Crystal record: Hf2VC3 (C2/m)

The starting structure is that of HfC (Fm-3m), with 1/3 of the Hf replaced by V in one ordered arrangement.

Method
Structure relaxed by PBE in the program GPAW. Relaxed separately: the machine-learned potential PET-OMat-S.

Computing times, on virtual CPUs of a shared server
Method | k-points | One run
PBE (GPAW) | 9×5×9 | 5.2 min on 8 CPUs
PET-OMat-S | n/a | under 1 s on 1 CPU
One run is the wall time to compute the 12-atom cell from scratch, at fixed geometry with those k-points, plus any analysis of its bands, orbitals and charges, which differs between methods.

The density of states is a broadened average over interpolated bands, and can be 20% or more from the value at the Fermi level itself. The formation energy's elemental references include diamond-cubic C.

Structure
The crystal is monoclinic (C2/m). Its primitive cell in POSCAR format:
Hf2VC3
1.0
0 3.1906 0
-1.4628 0 6.2064
6.9424 -1.5953 -0.0014
C V Hf
6 2 4
Direct
0.1678 0.5971 0.3356
0.8274 0.9279 0.6549
0.4954 0.2471 0.9907
0.1726 0.0721 0.3451
0.8322 0.4029 0.6644
0.5046 0.7529 0.0093
0.6699 0.8372 0.3398
0.3301 0.1628 0.6602
0 0 0
0.6675 0.3302 0.3351
0.3325 0.6698 0.6649
0 0.5 0

Properties
Method | Formation energy (eV/atom) | Volume per atom (Å³) | Bulk modulus (GPa) | Density of states within 0.4 eV of E_F (states/eV per atom)
PBE | −0.711 | 11.46 | n/a | 0.38
PET-OMat-S | −0.742 | 11.37 | 244 | n/a

It has no band gap in PBE, and the states at the Fermi level are mainly V d.

Stability
At 0 K, PET-OMat-S finds no imaginary vibration in a supercell of 24 atoms.